MgCd3HgTe5 (Imm2)

The starting structure is that of CdTe (F-43m), with 1/5 of the Cd replaced by Hg and 1/5 of the Cd replaced by Mg in one ordered arrangement.

Method
Structure relaxed by PBE in a DFT program. Relaxed separately: the machine-learned potential MACE-MPA-0.

Computing times, on virtual CPUs of a shared Intel Xeon (Granite Rapids) server
Method | k-points | One run
PBE | 5×5×5 | 2.1 min on 4 CPUs
MACE-MPA-0 | n/a | under 1 s on 1 CPU
One run is the wall time to compute the 10-atom cell from scratch, at fixed geometry with those k-points, plus any analysis of its bands, orbitals and charges, which differs between methods.

Spin-orbit coupling is left out of the properties listed below, though the crystal holds Hg and Te.

Structure
The crystal is orthorhombic (Imm2). Its primitive cell in POSCAR format:
MgCd3HgTe5
1.0
-4.6819 0 0
0 4.6819 0
2.341 2.341 -16.4223
Mg Cd Te Hg
1 3 5 1
Direct
0.7999 0.2001 0.5998
0.6007 0.3993 0.2013
0.2013 0.7987 0.4026
0.3985 0.6015 0.7971
0.651 0.849 0.302
0.2518 0.2482 0.5037
0.848 0.652 0.6959
0.4487 0.0513 0.8974
0.0505 0.4495 0.1009
0.9996 0.0004 0.9992

Mg has 4 Te at 2.82 Å; Cd has 4 Te at 2.86 to 2.87 Å; Hg has 4 Te at 2.88 Å.

Stability
At 0 K, MACE-MPA-0 finds no imaginary vibration in a supercell of 40 atoms.

Properties
Method | Band gap (eV) | Formation energy (eV/atom) | Volume per atom (Å³) | Bulk modulus (GPa)
PBE | 0.51 | −0.482 | 36.00 | n/a
MACE-MPA-0 | n/a | −0.510 | 36.47 | 34

In PBE the gap is direct; the valence edge is mainly Te p; the conduction edge is mainly Cd s and Te s.